Relaxed structures: LuBO3

The amount of Zn in LuBO3 was varied, by putting it in place of one B atom in cells of 30 and 20 atoms. In each cell the atoms and the lattice relaxed.

LuBO3 (R-3c), relaxed in LAK (VASP):
{"group": "R-3c", "cell": {"a": 4.947, "c": 16.251}, "sites": [["B", "6a", 0, 0, 0.25], ["Lu", "6b", 0, 0, 0], ["O", "18e", 0, 0.2795, 0.25]]}

Zn substituting for B in LuBO3 (R-3c), 16.7% Zn, spin-polarized, relaxed in PBEsol (VASP):
30
Lattice="2.4972 1.4418 5.3401 -4.9919 -2.8821 5.3387 7.4961 -4.3359 0.0007" pbc="T T T"
O 5.716 -4.135 1.335
B 5.021 -2.931 1.335
O 3.634 -2.934 1.359
O 0.672 -1.623 1.417
Lu 2.543 -1.484 2.657
B 2.506 -4.34 4.005
O 3.895 -4.345 4.02
O 1.813 -3.139 4.005
O 6.59 -2.766 4.005
O -0.901 -1.583 3.975
O 4.301 -1.194 4.02
Zn 0.004 -0.005 4.005
O 1.823 -0.011 4.035
Lu 2.555 -7.171 5.377
Lu 0.015 -2.944 5.353
Lu 4.938 -2.864 5.357
O 5.691 -4.589 6.597
O 1.071 -1.393 6.593
O 0.726 -4.613 6.651
O -1.788 -2.666 6.674
O 3.153 -2.576 6.675
B -2.481 -1.465 6.674
B 2.458 -1.373 6.675
O 3.627 -5.78 6.753
Lu 7.432 -4.356 7.972
Lu 2.51 -4.265 7.993
O 4.314 -4.104 9.33
B -0.001 -2.877 9.344
O 1.382 -2.879 9.33
O -0.693 -1.679 9.344

Zn substituting for B in LuBO3 (R-3c), 25% Zn, spin-polarized, relaxed in PBEsol (VASP):
{"group": "R32", "cell": {"a": 5.022, "c": 32.068}, "sites": [["B", "3a", 0, 0, 0], ["B", "6c", 0, 0, 0.2507], ["Lu", "6c", 0, 0, 0.1213], ["Lu", "6c", 0, 0, 0.3738], ["O", "9d", 0, 0.7234, 0], ["O", "9e", 0, 0.6354, 0.5], ["O", "18f", 0.015, 0.2839, 0.2511], ["Zn", "3b", 0, 0, 0.5]]}

Zn substituting for B in LuBO3 (R-3c), 25% Zn, spin-polarized, relaxed in LAK (VASP):
{"group": "R32", "cell": {"a": 5.061, "c": 32.384}, "sites": [["B", "3a", 0, 0, 0], ["B", "6c", 0, 0, 0.251], ["Lu", "6c", 0, 0, 0.121], ["Lu", "6c", 0, 0, 0.3736], ["O", "9d", 0, 0.7257, 0], ["O", "9e", 0, 0.6354, 0.5], ["O", "18f", 0.0149, 0.2816, 0.2513], ["Zn", "3b", 0, 0, 0.5]]}
